Relaxed structures: HgZnSSe

In HgZnSSe, every Hg atom was replaced by Mg, Cd or Pb. Each began in the structure of HgZnSSe, and the atoms and the lattice relaxed within its symmetry.

HgZnSSe (P3m1), relaxed in PBEsol (VASP):
{"group": "P3m1", "cell": {"a": 4.065, "c": 13.373}, "sites": [["Hg", "1b", "1/3", "2/3", 0.9933], ["Hg", "1c", "2/3", "1/3", 0.2535], ["S", "1a", 0, 0, 0.9224], ["S", "1b", "1/3", "2/3", 0.1816], ["Se", "1b", "1/3", "2/3", 0.6908], ["Se", "1c", "2/3", "1/3", 0.4507], ["Zn", "1a", 0, 0, 0.7492], ["Zn", "1b", "1/3", "2/3", 0.5084]]}

MgZnSSe (P3m1), relaxed in PBEsol (VASP):
{"group": "P3m1", "cell": {"a": 3.995, "c": 13.022}, "sites": [["Mg", "1b", "1/3", "2/3", 0.9937], ["Mg", "1c", "2/3", "1/3", 0.244], ["S", "1a", 0, 0, 0.9342], ["S", "1b", "1/3", "2/3", 0.182], ["Se", "1b", "1/3", "2/3", 0.6927], ["Se", "1c", "2/3", "1/3", 0.4424], ["Zn", "1a", 0, 0, 0.7558], ["Zn", "1b", "1/3", "2/3", 0.5052]]}

CdZnSSe (P3m1), relaxed in PBEsol (VASP):
{"group": "P3m1", "cell": {"a": 4.049, "c": 13.295}, "sites": [["Cd", "1b", "1/3", "2/3", 0.993], ["Cd", "1c", "2/3", "1/3", 0.251], ["S", "1a", 0, 0, 0.925], ["S", "1b", "1/3", "2/3", 0.1821], ["Se", "1b", "1/3", "2/3", 0.6913], ["Se", "1c", "2/3", "1/3", 0.449], ["Zn", "1a", 0, 0, 0.7506], ["Zn", "1b", "1/3", "2/3", 0.5078]]}

CdZnSSe (P3m1), relaxed in r2SCAN (GPAW):
{"group": "P3m1", "cell": {"a": 4.067, "c": 13.37}, "sites": [["Cd", "1b", "1/3", "2/3", 0.9927], ["Cd", "1c", "2/3", "1/3", 0.2516], ["S", "1a", 0, 0, 0.9242], ["S", "1b", "1/3", "2/3", 0.182], ["Se", "1b", "1/3", "2/3", 0.6912], ["Se", "1c", "2/3", "1/3", 0.4495], ["Zn", "1a", 0, 0, 0.7504], ["Zn", "1b", "1/3", "2/3", 0.5083]]}

PbZnSSe (P3m1), unstable to distortion according to a learned potential, relaxed in PBEsol (VASP):
{"group": "P3m1", "cell": {"a": 4.036, "c": 15.513}, "sites": [["Pb", "1b", "1/3", "2/3", 0.9811], ["Pb", "1c", "2/3", "1/3", 0.271], ["S", "1a", 0, 0, 0.8889], ["S", "1b", "1/3", "2/3", 0.178], ["Se", "1b", "1/3", "2/3", 0.6893], ["Se", "1c", "2/3", "1/3", 0.4791], ["Zn", "1a", 0, 0, 0.7351], ["Zn", "1b", "1/3", "2/3", 0.5274]]}

CdZnSSe (P3m1), held on the lattice of HgZnSSe, relaxed in PBEsol (VASP):
{"group": "P3m1", "cell": {"a": 4.065, "c": 13.373}, "sites": [["Cd", "1b", "1/3", "2/3", 0.993], ["Cd", "1c", "2/3", "1/3", 0.2509], ["S", "1a", 0, 0, 0.925], ["S", "1b", "1/3", "2/3", 0.182], ["Se", "1b", "1/3", "2/3", 0.6913], ["Se", "1c", "2/3", "1/3", 0.4488], ["Zn", "1a", 0, 0, 0.7509], ["Zn", "1b", "1/3", "2/3", 0.508]]}
